Relaxed structures: Ti4VCN4

Biaxial strain was applied to Ti4VCN4 in the (001) plane. Positive strain is tensile. Indices refer to the conventional cell of the ordered crystal (Immm). The atoms and the rest of the lattice relaxed, so that the only stress is the imposed one.

Ti4VCN4 (Immm), -1.6% biaxial strain in the (001) plane, relaxed in r2SCAN (VASP):
{"group": "Immm", "cell": {"a": 2.942, "b": 4.148, "c": 15.141}, "sites": [["C", "2d", 0, 0.5, 0], ["N", "4j", 0, 0.5, 0.2005], ["N", "4j", 0, 0.5, 0.4002], ["Ti", "4i", 0, 0, 0.1995], ["Ti", "4i", 0, 0, 0.4024], ["V", "2a", 0, 0, 0]]}

Ti4VCN4 (Immm), -1.6% biaxial strain in the (001) plane, relaxed in PBEsol (Quantum ESPRESSO):
{"group": "Immm", "cell": {"a": 2.917, "b": 4.116, "c": 15.008}, "sites": [["C", "2d", 0, 0.5, 0], ["N", "4j", 0, 0.5, 0.2005], ["N", "4j", 0, 0.5, 0.401], ["Ti", "4i", 0, 0, 0.1994], ["Ti", "4i", 0, 0, 0.4016], ["V", "2a", 0, 0, 0]]}

Ti4VCN4 (Immm), -0.8% biaxial strain in the (001) plane, relaxed in r2SCAN (VASP):
{"group": "Immm", "cell": {"a": 2.966, "b": 4.182, "c": 15.063}, "sites": [["C", "2d", 0, 0.5, 0], ["N", "4j", 0, 0.5, 0.2007], ["N", "4j", 0, 0.5, 0.4003], ["Ti", "4i", 0, 0, 0.1993], ["Ti", "4i", 0, 0, 0.4023], ["V", "2a", 0, 0, 0]]}

Ti4VCN4 (Immm), -0.8% biaxial strain in the (001) plane, relaxed in PBEsol (Quantum ESPRESSO):
{"group": "Immm", "cell": {"a": 2.94, "b": 4.149, "c": 14.931}, "sites": [["C", "2d", 0, 0.5, 0], ["N", "4j", 0, 0.5, 0.2006], ["N", "4j", 0, 0.5, 0.401], ["Ti", "4i", 0, 0, 0.1992], ["Ti", "4i", 0, 0, 0.4015], ["V", "2a", 0, 0, 0]]}

Ti4VCN4 (Immm), +0.8% biaxial strain in the (001) plane, relaxed in r2SCAN (VASP):
{"group": "Immm", "cell": {"a": 3.014, "b": 4.249, "c": 14.921}, "sites": [["C", "2d", 0, 0.5, 0], ["N", "4j", 0, 0.5, 0.2009], ["N", "4j", 0, 0.5, 0.4003], ["Ti", "4i", 0, 0, 0.1989], ["Ti", "4i", 0, 0, 0.4021], ["V", "2a", 0, 0, 0]]}

Ti4VCN4 (Immm), +0.8% biaxial strain in the (001) plane, relaxed in PBEsol (Quantum ESPRESSO):
{"group": "Immm", "cell": {"a": 2.988, "b": 4.216, "c": 14.787}, "sites": [["C", "2d", 0, 0.5, 0], ["N", "4j", 0, 0.5, 0.2009], ["N", "4j", 0, 0.5, 0.401], ["Ti", "4i", 0, 0, 0.1989], ["Ti", "4i", 0, 0, 0.4014], ["V", "2a", 0, 0, 0]]}

Ti4VCN4 (Immm), +1.6% biaxial strain in the (001) plane, relaxed in r2SCAN (VASP):
{"group": "Immm", "cell": {"a": 3.038, "b": 4.283, "c": 14.853}, "sites": [["C", "2d", 0, 0.5, 0], ["N", "4j", 0, 0.5, 0.2011], ["N", "4j", 0, 0.5, 0.4003], ["Ti", "4i", 0, 0, 0.1987], ["Ti", "4i", 0, 0, 0.4021], ["V", "2a", 0, 0, 0]]}

Ti4VCN4 (Immm), +1.6% biaxial strain in the (001) plane, relaxed in PBEsol (Quantum ESPRESSO):
{"group": "Immm", "cell": {"a": 3.011, "b": 4.25, "c": 14.718}, "sites": [["C", "2d", 0, 0.5, 0], ["N", "4j", 0, 0.5, 0.201], ["N", "4j", 0, 0.5, 0.401], ["Ti", "4i", 0, 0, 0.1987], ["Ti", "4i", 0, 0, 0.4013], ["V", "2a", 0, 0, 0]]}

Ti4VCN4 (Immm), +1.6% biaxial strain in the (001) plane, other dimensions held, relaxed in r2SCAN (VASP):
{"group": "Immm", "cell": {"a": 3.038, "b": 4.283, "c": 14.991}, "sites": [["C", "2d", 0, 0.5, 0], ["N", "4j", 0, 0.5, 0.201], ["N", "4j", 0, 0.5, 0.4002], ["Ti", "4i", 0, 0, 0.1989], ["Ti", "4i", 0, 0, 0.4023], ["V", "2a", 0, 0, 0]]}

Ti4VCN4 (Immm), +1.6% biaxial strain in the (001) plane, other dimensions held, relaxed in PBEsol (Quantum ESPRESSO):
{"group": "Immm", "cell": {"a": 3.011, "b": 4.25, "c": 14.857}, "sites": [["C", "2d", 0, 0.5, 0], ["N", "4j", 0, 0.5, 0.2009], ["N", "4j", 0, 0.5, 0.401], ["Ti", "4i", 0, 0, 0.1988], ["Ti", "4i", 0, 0, 0.4015], ["V", "2a", 0, 0, 0]]}
